Relaxed structures: Ga2O3

A uniaxial stress strained Ga2O3 along [010]. Positive strain is tensile. The atoms and the rest of the lattice relaxed, so that the only stress is the imposed one.

Ga2O3 (C2/m), -1% uniaxial strain along [010], relaxed in PBE (VASP):
{"group": "C2/m", "cell": {"a": 12.536, "b": 3.057, "c": 5.881, "beta": 103.58}, "sites": [["Ga", "4i", 0.09, 0, 0.7946], ["Ga", "4i", 0.1584, 0.5, 0.3145], ["O", "4i", 0.0035, 0.5, 0.7431], ["O", "4i", 0.1639, 0, 0.1083], ["O", "4i", 0.1737, 0, 0.5644]]}

Ga2O3 (C2/m), +1% uniaxial strain along [010], relaxed in PBE (VASP):
{"group": "C2/m", "cell": {"a": 12.401, "b": 3.119, "c": 5.886, "beta": 103.78}, "sites": [["Ga", "4i", 0.0897, 0, 0.7948], ["Ga", "4i", 0.1586, 0.5, 0.3134], ["O", "4i", 0.0045, 0.5, 0.7436], ["O", "4i", 0.1632, 0, 0.1096], ["O", "4i", 0.1736, 0, 0.5642]]}

Ga2O3 (C2/m), +2% uniaxial strain along [010], relaxed in PBE (VASP):
{"group": "C2/m", "cell": {"a": 12.333, "b": 3.149, "c": 5.888, "beta": 103.89}, "sites": [["Ga", "4i", 0.0895, 0, 0.7949], ["Ga", "4i", 0.1586, 0.5, 0.3128], ["O", "4i", 0.0049, 0.5, 0.7438], ["O", "4i", 0.1628, 0, 0.1103], ["O", "4i", 0.1735, 0, 0.5642]]}

Ga2O3 (C2/m), +2% uniaxial strain along [010], other dimensions held, relaxed in PBE (VASP):
{"group": "C2/m", "cell": {"a": 12.469, "b": 3.149, "c": 5.883, "beta": 103.68}, "sites": [["Ga", "4i", 0.0885, 0, 0.794], ["Ga", "4i", 0.1585, 0.5, 0.3132], ["O", "4i", 0.0044, 0.5, 0.7428], ["O", "4i", 0.1614, 0, 0.1097], ["O", "4i", 0.1741, 0, 0.5657]]}
